Relaxed structures: Ga4PAs2Sb

In Ga4PAs2Sb, every Ga atom was replaced by Al or In. Each began in the structure of Ga4PAs2Sb, and the atoms and the lattice relaxed within its symmetry.

Ga4PAs2Sb (Cm), relaxed in PBE (SIESTA):
{"group": "Cm", "cell": {"a": 13.71, "b": 4.135, "c": 7.161, "beta": 100.07}, "sites": [["As", "2a", 0.0646, 0.5, 0.1931], ["As", "2a", 0.3129, 0, 0.4406], ["Ga", "2a", 0.0001, 0.5, 0.5085], ["Ga", "2a", 0.0108, 0, 0.9952], ["Ga", "2a", 0.2388, 0, 0.7327], ["Ga", "2a", 0.2498, 0.5, 0.2628], ["P", "2a", 0.0605, 0, 0.6823], ["Sb", "2a", 0.3125, 0.5, 0.9348]]}

Al4PAs2Sb (Cm), relaxed in PBE (SIESTA):
{"group": "Cm", "cell": {"a": 13.662, "b": 4.12, "c": 7.132, "beta": 100.06}, "sites": [["Al", "2a", 0.2506, 0, 0.7355], ["Al", "2a", 0.2615, 0.5, 0.2687], ["Al", "2a", 0.4884, 0.5, 0.0043], ["Al", "2a", 0.4999, 0, 0.492], ["As", "2a", 0.1865, 0.5, 0.5599], ["As", "2a", 0.4356, 0, 0.8064], ["P", "2a", 0.4404, 0.5, 0.3189], ["Sb", "2a", 0.1872, 0, 0.0643]]}

In4PAs2Sb (Cm), relaxed in PBE (SIESTA):
{"group": "Cm", "cell": {"a": 14.715, "b": 4.436, "c": 7.682, "beta": 100.07}, "sites": [["As", "2a", 0.187, 0.5, 0.5602], ["As", "2a", 0.4359, 0, 0.8068], ["In", "2a", 0.0002, 0.5, 0.4925], ["In", "2a", 0.2505, 0, 0.7384], ["In", "2a", 0.2603, 0.5, 0.2661], ["In", "2a", 0.4894, 0.5, 0.0037], ["P", "2a", 0.44, 0.5, 0.318], ["Sb", "2a", 0.1867, 0, 0.0644]]}

Al4PAs2Sb (Cm), held on the lattice of Ga4PAs2Sb, relaxed in PBEsol (VASP):
{"group": "Cm", "cell": {"a": 13.411, "b": 4.045, "c": 7.005, "beta": 100.07}, "sites": [["Al", "2a", 0.0125, 0, 0.9964], ["Al", "2a", 0.2382, 0, 0.73], ["Al", "2a", 0.2492, 0.5, 0.2652], ["Al", "2a", 0.4998, 0, 0.5079], ["As", "2a", 0.0641, 0.5, 0.1943], ["As", "2a", 0.3137, 0, 0.4397], ["P", "2a", 0.059, 0, 0.6805], ["Sb", "2a", 0.3133, 0.5, 0.936]]}

Al4PAs2Sb (Cm), held on the lattice of Ga4PAs2Sb, relaxed in PBE (SIESTA):
{"group": "Cm", "cell": {"a": 13.71, "b": 4.135, "c": 7.161, "beta": 100.07}, "sites": [["Al", "2a", 0.0001, 0.5, 0.508], ["Al", "2a", 0.0115, 0, 0.9957], ["Al", "2a", 0.2386, 0, 0.7313], ["Al", "2a", 0.2495, 0.5, 0.2644], ["As", "2a", 0.0645, 0.5, 0.1936], ["As", "2a", 0.3134, 0, 0.4401], ["P", "2a", 0.0597, 0, 0.6813], ["Sb", "2a", 0.3128, 0.5, 0.9355]]}
